Relaxed structures: MgTiNi2Sb2

The amount of Te in MgTiNi2Sb2 was varied, by putting it in place of one Sb atom in cells of 48, 24 and 12 atoms. In each cell the atoms and the lattice relaxed.

MgTiNi2Sb2 (I-42d), relaxed in PBEsol (our DFT code):
{"group": "I-42d", "cell": {"a": 5.921, "c": 11.875}, "sites": [["Mg", "4a", 0, 0, 0], ["Ni", "8d", 0.2319, 0.25, 0.625], ["Sb", "8c", 0, 0, 0.247], ["Ti", "4b", 0, 0, 0.5]]}

MgTiNi2Sb2 (I-42d), relaxed in PBEsol+U (VASP):
{"group": "I-42d", "cell": {"a": 5.86, "c": 11.759}, "sites": [["Mg", "4a", 0, 0, 0], ["Ni", "8d", 0.2355, 0.25, 0.625], ["Sb", "8c", 0, 0, 0.2486], ["Ti", "4b", 0, 0, 0.5]]}

MgTiNi2Sb2 (I-42d), relaxed in HSE06 (our DFT code):
{"group": "I-42d", "cell": {"a": 5.931, "c": 11.901}, "sites": [["Mg", "4a", 0, 0, 0], ["Ni", "8d", 0.2321, 0.25, 0.625], ["Sb", "8c", 0, 0, 0.2473], ["Ti", "4b", 0, 0, 0.5]]}

MgTiNi2Sb2 (I-42d), relaxed in LDA (SIESTA):
{"group": "I-42d", "cell": {"a": 5.877, "c": 11.787}, "sites": [["Mg", "4a", 0, 0, 0], ["Ni", "8d", 0.2307, 0.25, 0.625], ["Sb", "8c", 0, 0, 0.2465], ["Ti", "4b", 0, 0, 0.5]]}

Te substituting for Sb in MgTiNi2Sb2 (I-42d), 6.25% Te, relaxed in r2SCAN (our DFT code):
48
Lattice="5.9536 -5.9551 0 -5.9577 -5.9592 0 0.0021 5.9572 -11.9292" pbc="T T T"
Sb -0.001 -2.979 -11.909
Sb 0.001 2.979 -11.876
Ni -1.601 -4.468 -10.442
Ni -4.353 -1.486 -10.428
Ni 1.599 -1.489 -10.442
Ni -1.602 1.484 -10.428
Sb -0.004 -5.953 -8.983
Mg -0.001 -2.979 -8.997
Sb 0.002 -0.004 -8.983
Ti 2.978 0.001 -8.952
Sb -2.978 -2.984 -8.909
Sb 2.976 -2.973 -8.909
Ti -2.978 -0.001 -8.932
Mg 0.001 2.979 -8.945
Ni 4.471 -1.378 -7.454
Ni 1.484 1.381 -7.454
Ni 1.483 -4.567 -7.446
Ni -1.485 -1.39 -7.446
Ti -0.002 -5.989 -5.965
Mg -3.019 -2.98 -5.965
Te -0.001 -2.979 -6.001
Mg 3.017 -2.977 -5.965
Ti 0 0.032 -5.965
Sb 0.001 2.979 -6.002
Sb -2.98 -5.958 -5.935
Sb 2.976 -5.956 -5.917
Ni 1.374 -7.445 -4.473
Ni -1.376 -4.464 -4.484
Ni 4.577 -4.467 -4.473
Ni 1.374 -1.493 -4.484
Ti -0.003 -8.936 -2.985
Mg -2.98 -5.958 -2.985
Mg 2.976 -5.956 -2.972
Sb -2.976 -2.977 -3.021
Ti -0.001 -2.979 -2.95
Sb 2.974 -2.98 -3.021
Sb 0 -5.953 -2.945
Sb -0.002 -0.004 -2.945
Ni -1.495 -7.553 -1.501
Ni -4.465 -4.364 -1.501
Ni 1.482 -4.352 -1.488
Ni -1.484 -1.605 -1.488
Ti -2.981 -8.933 0
Mg -5.954 -5.959 0
Sb -2.98 -5.958 -0.036
Mg -0.005 -5.957 0
Sb 2.976 -5.956 -0.037
Ti -2.979 -2.983 0

Te substituting for Sb in MgTiNi2Sb2 (I-42d), 6.25% Te, relaxed in PBEsol (our DFT code):
48
Lattice="5.9212 -5.9226 0 -5.9259 -5.9273 0 0.0024 5.9249 -11.8729" pbc="T T T"
Sb -0.001 -2.962 -11.855
Sb 0.001 2.962 -11.823
Ni -1.588 -4.444 -10.394
Ni -4.334 -1.478 -10.379
Ni 1.585 -1.481 -10.394
Ni -1.589 1.476 -10.379
Mg -0.001 -2.962 -8.952
Sb -0.004 -5.921 -8.938
Sb -2.962 -2.968 -8.869
Sb 2.96 -2.957 -8.869
Ti -2.962 -0.001 -8.889
Sb 0.001 -0.004 -8.938
Ti 2.962 0.001 -8.91
Mg 0.001 2.962 -8.903
Ni 1.472 -4.535 -7.409
Ni -1.475 -1.39 -7.409
Ni 4.447 -1.375 -7.42
Ni 1.476 1.377 -7.42
Te -0.001 -2.962 -5.969
Sb 0.001 2.962 -5.97
Ti -0.002 -5.954 -5.938
Sb -2.964 -5.926 -5.91
Sb 2.959 -5.924 -5.892
Mg -3 -2.964 -5.937
Mg 2.998 -2.961 -5.937
Ti 0 0.029 -5.938
Ni 1.371 -7.404 -4.451
Ni -1.373 -4.439 -4.465
Ni 4.547 -4.443 -4.451
Ni 1.37 -1.486 -4.465
Ti -0.004 -8.887 -2.971
Mg -2.964 -5.926 -2.972
Mg 2.959 -5.924 -2.959
Sb -2.96 -2.961 -3.004
Sb 2.958 -2.964 -3.004
Sb -0.001 -5.921 -2.934
Ti -0.001 -2.962 -2.94
Sb -0.001 -0.004 -2.934
Ni -1.487 -7.507 -1.494
Ni -4.441 -4.345 -1.494
Ni 1.474 -4.333 -1.481
Ni -1.477 -1.592 -1.481
Ti -2.965 -8.885 0
Mg -5.922 -5.928 0
Sb -2.964 -5.926 -0.033
Mg -0.006 -5.925 0
Sb 2.959 -5.924 -0.035
Ti -2.963 -2.967 0

Te substituting for Sb in MgTiNi2Sb2 (I-42d), 6.25% Te, relaxed in HSE06 (our DFT code):
48
Lattice="5.9348 -5.9366 0 -5.9398 -5.9415 0 0.0025 5.939 -11.8853" pbc="T T T"
Ti -2.97 -2.967 -11.884
Sb -0.001 -2.97 -11.872
Ti -2.967 2.964 -11.884
Sb 0.001 2.97 -11.836
Ni -1.588 -4.453 -10.407
Ni -4.347 -1.482 -10.391
Ni 1.586 -1.486 -10.407
Ni -1.59 1.48 -10.391
Mg -0.001 -2.97 -8.964
Sb -0.004 -5.934 -8.943
Sb -2.969 -2.975 -8.882
Sb 2.967 -2.964 -8.882
Ti -2.969 -0.001 -8.896
Sb 0.001 -0.005 -8.943
Ti 2.969 0.001 -8.918
Mg 0.001 2.97 -8.909
Ni 1.475 -4.54 -7.416
Ni -1.477 -1.399 -7.416
Ni 4.457 -1.382 -7.428
Ni 1.48 1.385 -7.428
Te -0.001 -2.97 -5.971
Sb 0.001 2.97 -5.971
Ti -0.003 -5.972 -5.943
Sb -2.971 -5.94 -5.92
Sb 2.966 -5.938 -5.904
Mg -3.01 -2.971 -5.944
Mg 3.007 -2.968 -5.944
Ti 0.001 0.033 -5.943
Ni 1.38 -7.423 -4.455
Ni 4.553 -4.452 -4.455
Ni -1.381 -4.449 -4.469
Ni 1.378 -1.49 -4.469
Ti -0.004 -8.909 -2.976
Mg -2.971 -5.94 -2.977
Mg 2.966 -5.938 -2.963
Sb -2.966 -2.969 -3.005
Sb 2.964 -2.971 -3.005
Sb 0 -5.935 -2.943
Ti -0.001 -2.97 -2.941
Sb -0.002 -0.004 -2.943
Ni -1.492 -7.524 -1.494
Ni -4.45 -4.357 -1.494
Ni 1.479 -4.344 -1.48
Ni -1.481 -1.595 -1.48
Mg -5.936 -5.942 0
Sb -2.971 -5.94 -0.029
Mg -0.006 -5.939 0
Sb 2.966 -5.938 -0.031

Te substituting for Sb in MgTiNi2Sb2 (I-42d), 12.5% Te, relaxed in r2SCAN (our DFT code):
24
Lattice="-2.9798 -2.9816 5.9689 2.9798 2.9816 5.9689 -5.954 5.9575 0" pbc="T T T"
Ni -1.603 1.484 1.48
Ni -4.352 4.471 1.499
Sb -0.003 0 2.946
Ti -2.978 -0.001 3.011
Mg -5.955 2.977 2.99
Sb -2.98 2.972 3.023
Ti -2.976 5.959 2.999
Ni -1.487 -1.381 4.479
Ni -4.47 1.378 4.479
Ni -1.482 4.569 4.478
Ni -4.469 7.349 4.478
Sb -5.955 2.977 5.936
Te 0.001 2.98 5.929
Ti -5.958 0.029 5.971
Sb -2.978 -0.001 5.997
Mg -8.894 2.974 5.969
Mg -3.017 2.981 5.969
Ti -5.953 5.926 5.971
Sb -2.976 5.959 6.016
Ni -1.374 1.495 7.449
Ni -4.579 4.466 7.468
Mg -2.978 -0.001 8.907
Sb -2.974 2.979 8.915
Sb 0.003 0.006 8.992

Te substituting for Sb in MgTiNi2Sb2 (I-42d), 12.5% Te, relaxed in PBEsol (our DFT code):
24
Lattice="-2.9636 -2.9654 5.9406 2.9636 2.9654 5.9406 -5.9206 5.9242 0" pbc="T T T"
Ni -1.591 1.474 1.471
Ni -4.332 4.445 1.492
Sb -0.003 0 2.935
Ti -2.962 -0.002 2.993
Mg -5.922 2.96 2.976
Sb -2.962 2.956 3.007
Ti -2.959 5.926 2.985
Ni -1.478 -1.378 4.457
Ni -4.445 1.375 4.457
Ni -1.472 4.537 4.459
Ni -4.446 7.314 4.459
Ti -5.925 0.026 5.942
Mg -8.848 2.957 5.941
Sb -5.922 2.96 5.91
Mg -2.997 2.964 5.941
Te 0.002 2.964 5.903
Ti -5.92 5.895 5.942
Sb -2.962 -0.002 5.965
Sb -2.959 5.926 5.985
Ni -1.37 1.488 7.412
Ni -4.549 4.441 7.433
Mg -2.962 -0.002 8.866
Sb 0.002 0.006 8.947
Sb -2.957 2.962 8.875

Te substituting for Sb in MgTiNi2Sb2 (I-42d), 12.5% Te, relaxed in HSE06 (our DFT code):
24
Lattice="-2.9713 -2.9729 5.9454 2.9713 2.9729 5.9454 -5.9344 5.9376 0" pbc="T T T"
Ni -1.59 1.478 1.473
Ni -4.349 4.457 1.494
Sb -0.004 0.001 2.941
Ti -2.969 -0.002 2.998
Mg -5.936 2.967 2.979
Sb -2.971 2.963 3.003
Ti -2.965 5.94 2.988
Ni -1.483 -1.385 4.461
Ni -4.455 1.381 4.461
Ni -1.473 4.542 4.463
Ni -4.457 7.338 4.463
Ti -5.938 0.029 5.945
Mg -8.867 2.963 5.944
Sb -5.936 2.967 5.92
Mg -3.006 2.971 5.944
Te 0.002 2.971 5.912
Ti -5.934 5.904 5.945
Sb -2.969 -0.002 5.967
Sb -2.965 5.94 5.985
Ni -1.377 1.491 7.419
Ni -4.553 4.449 7.44
Mg -2.969 -0.002 8.87
Sb 0.003 0.006 8.949
Sb -2.963 2.968 8.887

Te substituting for Sb in MgTiNi2Sb2 (I-42d), 25% Te, relaxed in r2SCAN (our DFT code):
12
Lattice="-0.0074 -5.9653 0 5.9613 0.0074 0 2.977 -2.979 5.9754" pbc="T T T"
Ti 2.977 -2.979 0.002
Sb 5.958 -2.975 0.036
Mg 0 0 0
Ni 4.355 -4.475 1.491
Ni 1.599 -1.483 1.491
Mg 5.958 -2.975 2.948
Ti 2.973 -5.962 3.025
Sb 5.954 -5.958 2.952
Sb 2.977 -2.979 3.029
Ni 4.468 -7.355 4.483
Ni 7.44 -4.56 4.483
Te 5.958 -2.975 5.938

Te substituting for Sb in MgTiNi2Sb2 (I-42d), 25% Te, relaxed in PBEsol (our DFT code):
12
Lattice="-0.0083 -5.9321 0 5.9274 0.0083 0 2.9596 -2.9619 5.9454" pbc="T T T"
Ti 2.96 -2.962 0.001
Sb 5.923 -2.958 0.032
Mg 0 0 0
Ni 4.331 -4.45 1.481
Ni 1.588 -1.474 1.481
Sb 5.919 -5.924 2.94
Mg 5.923 -2.958 2.934
Ti 2.955 -5.928 3.008
Sb 2.96 -2.962 3.012
Ni 4.445 -7.321 4.463
Ni 7.394 -4.527 4.463
Te 5.923 -2.958 5.913

Te substituting for Sb in MgTiNi2Sb2 (I-42d), 25% Te, relaxed in PBEsol+U (VASP):
12
Lattice="-0.0114 -5.8682 0 5.8635 0.0114 0 2.926 -2.9284 5.8775" pbc="T T T"
Ti 2.926 -2.928 0
Sb 5.858 -2.923 0.011
Ni 4.307 -4.402 1.462
Ni 1.545 -1.455 1.462
Sb 5.852 -5.857 2.928
Mg 5.858 -2.923 2.898
Ti 2.92 -5.862 2.973
Sb 2.926 -2.928 2.956
Ni 4.397 -7.27 4.415
Ni 7.307 -4.443 4.415
Mg 2.926 -2.928 5.877
Te 5.858 -2.923 5.868

Te substituting for Sb in MgTiNi2Sb2 (I-42d), 25% Te, relaxed in HSE06 (our DFT code):
12
Lattice="-0.0083 -5.9438 0 5.9375 0.0083 0 2.9646 -2.9678 5.9588" pbc="T T T"
Ti 2.965 -2.968 -0.001
Sb 5.933 -2.964 0.029
Mg 0 0 -0.001
Ni 4.34 -4.462 1.484
Ni 1.59 -1.474 1.484
Sb 5.929 -5.936 2.949
Mg 5.933 -2.964 2.937
Ti 2.96 -5.94 3.018
Sb 2.965 -2.968 3.015
Ni 4.453 -7.34 4.475
Ni 7.406 -4.531 4.475
Te 5.933 -2.964 5.927

Te substituting for Sb in MgTiNi2Sb2 (I-42d), 25% Te, relaxed in LDA (SIESTA):
12
Lattice="-0.007 -5.892 0 5.8859 0.007 0 2.9395 -2.9425 5.908" pbc="T T T"
Ti 2.939 -2.943 0.002
Sb 5.882 -2.939 0.04
Mg 0 0 0
Ni 4.297 -4.417 1.474
Ni 1.582 -1.468 1.474
Sb 5.879 -5.885 2.914
Mg 5.882 -2.939 2.917
Ti 2.936 -5.888 2.99
Sb 2.939 -2.943 2.999
Ni 4.41 -7.256 4.432
Ni 7.348 -4.514 4.432
Te 5.882 -2.939 5.868
